Crystal record: Rh3Ni3Ag2Al8 (P4/mmm)

This crystal was modelled from Rh3Ni3Cu2Al8 (P4/mmm; itself made from NiAl by substitution) by replacing Cu by Ag.

Our DFT code relaxed the cell in r2SCAN, with our DFT code's soft PAW datasets, plane waves to 500 eV, Gaussian smearing of 0.1 eV. A copy was also relaxed with the hybrid HSE06 (our DFT code) and PBEsol (our DFT code).

Computing times, on virtual CPUs of a shared AMD EPYC server
Method | k-points | One run
r2SCAN (our DFT code) | 8×8×3 | 70 s on 1 CPU
PBEsol (our DFT code) | 8×8×3 | 39 s on 1 CPU
SCAN (VASP) | 8×8×3 | not given
HSE06 (our DFT code) | 8×8×3 | 1.8 min on 8 CPUs
HSEsol (our DFT code) | 8×8×3 | 48 s on 8 CPUs
One run is the wall time to compute the 16-atom cell from scratch, at fixed geometry with those k-points, plus any analysis of its bands, orbitals and charges, which differs between methods.

r2SCAN: This metal's shear constants change too much with the k-mesh or smearing to give. The properties listed below are for a state with no moment on Ni. HSE06 tends to make a metal's bands too wide and its moments too large, so a GGA is often nearer to measurement. The density of states is a broadened average over interpolated bands, and can be 20% or more from the value at the Fermi level itself.

{"space_group": "P4/mmm (No. 123)", "abc_angstrom": [4.17, 4.17, 12.338], "angles": [90, 90, 90], "sites": [["Al", "4i", 0, 0.5, 0.3819], ["Al", "4i", 0, 0.5, 0.1227], ["Ni", "2h", 0.5, 0.5, 0.2489], ["Ni", "1d", 0.5, 0.5, 0.5], ["Ag", "2g", 0, 0, 0.2532], ["Rh", "1b", 0, 0, 0.5], ["Rh", "1a", 0, 0, 0], ["Rh", "1c", 0.5, 0.5, 0]]}

At 0 K, PBEsol finds no imaginary vibration at the zone centre.

Formation energy (eV/atom): r2SCAN gives −0.626, HSE06 gives −0.714, PBEsol gives −0.619
Volume per atom (Å³): r2SCAN gives 13.41, HSE06 gives 13.43, PBEsol gives 13.33
Bulk modulus (GPa): r2SCAN gives 166, HSE06 gives 159, PBEsol gives 165
Density of states within 0.4 eV of E_F (states/eV per atom): r2SCAN gives 0.39, HSE06 gives 0.28, PBEsol gives 0.41
Shear modulus (GPa): PBEsol gives 58

It has no band gap in r2SCAN. It has none in HSE06 or HSEsol either.